Cd2MgCaSe4 (P2/m)

This crystal was derived from Ba2SrCaSe4 (P2/m) by replacing Sr by Mg, then replacing Ba by Cd.

We optimised the atoms and lattice with plane-wave r2SCAN in our DFT code, keeping the symmetry. We then ran the hybrid HSE06 (VASP) on the result. For comparison we relaxed it with PBEsol (our DFT code).

Computing times, on virtual CPUs of a shared AMD EPYC server
Method | k-points | One run
r2SCAN (our DFT code) | 4×6×4 | 67 s on 1 CPU
PBEsol (our DFT code) | 4×6×4 | 44 s on 1 CPU
mTASK (VASP) | 4×6×4 | not given
M06-SX (VASP) | 2×3×2 | not given
HSE06 (VASP) | 2×3×2 | not given
One run is the wall time to compute the 8-atom cell from scratch, at fixed geometry with those k-points, plus any analysis of its bands, orbitals and charges, which differs between methods.

data_Cd2MgCaSe4
_symmetry_space_group_name_H-M 'P2/m'
_symmetry_Int_Tables_number 10
_cell_length_a 6.951
_cell_length_b 4.051
_cell_length_c 7.007
_cell_angle_alpha 90
_cell_angle_beta 109.53
_cell_angle_gamma 90
loop_
_atom_site_label
_atom_site_fract_x
_atom_site_fract_y
_atom_site_fract_z
Ca1 0.5 0 0.5
Se1 0.7491 0 0.2396
Se2 0.2464 0.5 0.2388
Mg1 0.5 0.5 0
Cd1 0 0 0
Cd2 0 0.5 0.5

Ca has 6 Se at 2.90 to 2.91 Å; Mg has 6 Se at 2.81 to 2.82 Å; Cd has 6 Se at 2.80 to 2.89 Å.

Property | Method and value
Band gap (eV) | r2SCAN gives 0.92, HSE06 gives 1.24, PBEsol gives 0.36
Formation energy (eV/atom) | r2SCAN gives −1.240, PBEsol gives −1.031
Volume per atom (Å³) | r2SCAN gives 23.24, PBEsol gives 22.63
Bulk modulus (GPa) | PBEsol gives 64
Harmonic-mean electron mass (m_e) | r2SCAN gives 0.241, PBEsol gives 0.217
Harmonic-mean hole mass (m_e) | r2SCAN gives 0.48, PBEsol gives 0.43

In r2SCAN the gap is indirect; the valence edge is mainly Se p; the conduction edge is mainly Cd s and Mg s. mTASK in the program VASP disagrees on the band gap, giving 1.94 eV.

At 0 K, r2SCAN finds no imaginary vibration at the zone centre.